Relaxed structures: GeSiN2O

Films of GeSiN2O with (010) faces were cut to different thicknesses. Each has the bulk's composition, and bare surfaces. Indices refer to the conventional cell of the ordered crystal (Cc). The in-plane lattice was held at the bulk's, and all atoms relaxed.

The (010) surface of GeSiN2O (Cc), 5.7 Å film, relaxed in PBE (Quantum ESPRESSO):
20
Lattice="5.032 0.002 0 -0.1185 9.2099 0 0 0 17.3994" pbc="T T F"
N 4.39 7.34 6.51
N 4.33 1.935 6.56
O 1.536 9.157 6.579
Ge 0.934 1.548 6.948
Si 0.889 7.696 6.927
O 3.875 4.539 7.489
Ge 3.627 6.285 7.739
Si 3.689 2.945 7.788
N 1.829 6.685 7.919
N 1.999 2.535 8.051
N 4.515 2.536 9.348
N 4.345 6.686 9.481
Si 1.173 2.944 9.612
Ge 1.111 6.284 9.66
O 1.359 4.538 9.91
Ge 3.45 1.549 10.452
Si 3.405 7.697 10.472
N 1.814 1.934 10.84
O 4.052 9.158 10.82
N 1.874 7.339 10.889

The (010) surface of GeSiN2O (Cc), 8.6 Å film, relaxed in PBE (Quantum ESPRESSO):
30
Lattice="5.032 0.002 0 -0.1185 9.2099 0 0 0 20.2507" pbc="T T F"
N 4.379 7.351 6.529
O 1.531 9.16 6.546
N 4.313 1.932 6.556
Ge 0.911 1.533 6.94
Si 0.873 7.718 6.94
O 3.799 4.546 7.397
Si 3.674 2.957 7.776
Ge 3.621 6.288 7.757
N 1.983 2.525 8.041
N 1.825 6.733 7.958
N 4.483 2.657 9.341
Si 1.15 2.974 9.536
N 4.301 6.544 9.502
Ge 1.076 6.245 9.611
O 1.499 4.534 9.908
O 3.956 9.14 10.343
Ge 3.651 1.641 10.64
N 1.844 1.938 10.749
Si 3.606 7.579 10.715
N 1.908 7.261 10.909
N 4.44 7.131 12.21
N 4.4 2.129 12.293
Ge 1.164 1.682 12.494
Si 1.099 7.561 12.475
O 1.224 9.15 12.854
Si 3.449 3.114 13.311
Ge 3.368 6.139 13.31
N 1.922 2.746 13.722
O 4.106 4.556 13.704
N 1.738 6.536 13.694

The (010) surface of GeSiN2O (Cc), 11.4 Å film, relaxed in PBE (Quantum ESPRESSO):
40
Lattice="5.032 0.002 0 -0.1185 9.2099 0 0 0 23.1019" pbc="T T F"
N 4.372 7.345 6.517
O 1.521 9.16 6.533
N 4.307 1.93 6.571
Si 0.864 7.719 6.929
Ge 0.904 1.528 6.951
O 3.775 4.543 7.39
Ge 3.613 6.288 7.75
Si 3.666 2.958 7.786
N 1.818 6.742 7.952
N 1.98 2.507 8.061
N 4.475 2.676 9.354
Si 1.14 2.987 9.54
N 4.293 6.542 9.495
Ge 1.065 6.243 9.596
O 1.504 4.544 9.883
O 3.898 9.148 10.247
Ge 3.65 1.648 10.646
Si 3.601 7.592 10.697
N 1.844 1.981 10.778
N 1.905 7.25 10.899
N 4.421 7.25 12.203
N 4.36 1.982 12.324
Si 1.085 7.592 12.405
Ge 1.134 1.647 12.456
O 1.382 9.147 12.855
O 4.02 4.544 13.219
Ge 3.581 6.244 13.506
Si 3.656 2.988 13.562
N 1.777 6.541 13.607
N 1.959 2.675 13.748
N 4.496 2.508 15.041
N 4.334 6.743 15.15
Si 1.15 2.957 15.315
Ge 1.097 6.287 15.352
O 1.259 4.542 15.712
Ge 3.42 1.529 16.151
Si 3.38 7.72 16.173
N 1.791 1.929 16.531
N 1.856 7.344 16.585
O 4.037 9.161 16.569
